Relaxed structures: CsI

In CsI, every Cs atom was replaced by K, Rb or Ag. Each began in the structure of CsI, and the atoms and the lattice relaxed within its symmetry.

KI (Pm-3m), relaxed in MS2 (VASP):
{"group": "Pm-3m", "cell": {"a": 4.29}, "sites": [["I", "1b", 0.5, 0.5, 0.5], ["K", "1a", 0, 0, 0]]}

RbI (Pm-3m), relaxed in MS2 (VASP):
{"group": "Pm-3m", "cell": {"a": 4.433}, "sites": [["I", "1b", 0.5, 0.5, 0.5], ["Rb", "1a", 0, 0, 0]]}

AgI (Pm-3m), unstable to distortion according to a learned potential, relaxed in PBE (VASP):
{"group": "Pm-3m", "cell": {"a": 3.853}, "sites": [["Ag", "1a", 0, 0, 0], ["I", "1b", 0.5, 0.5, 0.5]]}

AgI (Pm-3m), unstable to distortion according to a learned potential, relaxed in PBEsol (Quantum ESPRESSO):
{"group": "Pm-3m", "cell": {"a": 3.74}, "sites": [["Ag", "1a", 0, 0, 0], ["I", "1b", 0.5, 0.5, 0.5]]}

AgI (Pm-3m), unstable to distortion according to a learned potential, relaxed in MS2 (VASP):
{"group": "Pm-3m", "cell": {"a": 3.777}, "sites": [["Ag", "1a", 0, 0, 0], ["I", "1b", 0.5, 0.5, 0.5]]}

RbI (Pm-3m), held on the lattice of CsI, relaxed in PBE (VASP):
{"group": "Pm-3m", "cell": {"a": 4.669}, "sites": [["I", "1b", 0.5, 0.5, 0.5], ["Rb", "1a", 0, 0, 0]]}

RbI (Pm-3m), held on the lattice of CsI, relaxed in MS2 (VASP):
{"group": "Pm-3m", "cell": {"a": 4.61}, "sites": [["I", "1b", 0.5, 0.5, 0.5], ["Rb", "1a", 0, 0, 0]]}
